Relaxed structures: Ga2TeSe

Sheets with different numbers of (0001) layers were taken from layered Ga2TeSe, stacked as in the bulk. Indices refer to the conventional cell of the ordered crystal (R3m). Each sheet stands free in vacuum, and its atoms and in-plane lattice relaxed.

A sheet of Ga2TeSe (R3m), 4 layers, relaxed in PBE+D3(BJ):
16
Lattice="3.9366 0 0 -1.9683 3.4092 0 0 0 42.1887" pbc="T T F"
Se 1.968 1.136 6.522
Ga 0 0 7.625
Ga 0 0 10.068
Te 1.968 1.136 11.406
Se 0 2.273 14.62
Ga 1.968 1.136 15.721
Ga 1.968 1.136 18.161
Te 0 2.273 19.497
Se 0 0 22.696
Ga 0 2.273 23.797
Ga 0 2.273 26.237
Te 0 0 27.574
Se 1.968 1.136 30.785
Ga 0 0 31.888
Ga 0 0 34.33
Te 1.968 1.136 35.675
